Relaxed structures: MgHgZnTe3

The amount of Cl in MgHgZnTe3 was varied, by putting it in place of one Te atom (next to 2 Hg and 2 Zn) in cells of 30 and 12 atoms. In each cell the atoms and the lattice relaxed.

Cl substituting for Te (next to 2 Hg and 2 Zn) in MgHgZnTe3 (Imm2), 6.67% Cl, relaxed in PBEsol (VASP):
30
Lattice="-4.4552 0 8.9481 -8.9361 0 -4.4869 2.2404 -9.6743 6.7175" pbc="T T T"
Te -6.748 -1.662 -0.106
Mg -8.945 -3.359 -0.026
Mg -4.487 -3.267 -0.022
Te -2.233 -1.637 -0.003
Te -8.928 -4.987 2.228
Te -4.473 -4.968 2.199
Hg -11.517 -0.256 2.202
Zn -6.688 -6.433 2.298
Hg -6.34 -0.256 2.254
Te -2.226 -1.698 4.344
Te -2.206 -7.837 4.376
Hg -4.46 -9.485 4.471
Mg -8.912 -3.359 4.482
Mg -4.46 -3.351 4.471
Te -6.714 -7.837 4.567
Te -11.109 -1.662 4.562
Te -6.694 -1.698 4.599
Zn -2.233 -6.433 6.645
Te -8.923 -4.989 6.74
Te -4.448 -4.968 6.744
Zn -6.685 -6.39 6.836
Hg -0.011 -9.533 8.896
Te -2.26 -7.843 8.921
Cl -6.688 -7.578 8.945
Mg -4.433 -3.267 8.965
Zn -6.691 -6.39 11.055
Zn -2.22 -6.442 11.189
Te -4.453 -4.989 11.151
Hg -4.429 -9.533 13.482
Te -2.18 -7.843 13.457

Cl substituting for Te (next to 2 Hg and 2 Zn) in MgHgZnTe3 (Imm2), 16.7% Cl, relaxed in PBEsol (VASP):
12
Lattice="4.4646 0 4.3838 -4.4519 0 4.371 2.2323 -9.8555 2.1919" pbc="T T T"
Zn 2.235 -6.531 2.219
Cl 2.236 -7.678 4.381
Mg -0.018 -3.392 4.373
Te 2.236 -1.788 4.381
Te -2.223 -1.73 4.374
Zn 2.237 -6.531 6.542
Te 0.01 -5.121 6.566
Te 4.468 -5.134 6.573
Hg 4.418 -9.822 8.737
Hg 0.066 -9.822 8.779
Te 2.242 -8.047 8.758
Mg 0.037 -3.392 8.76
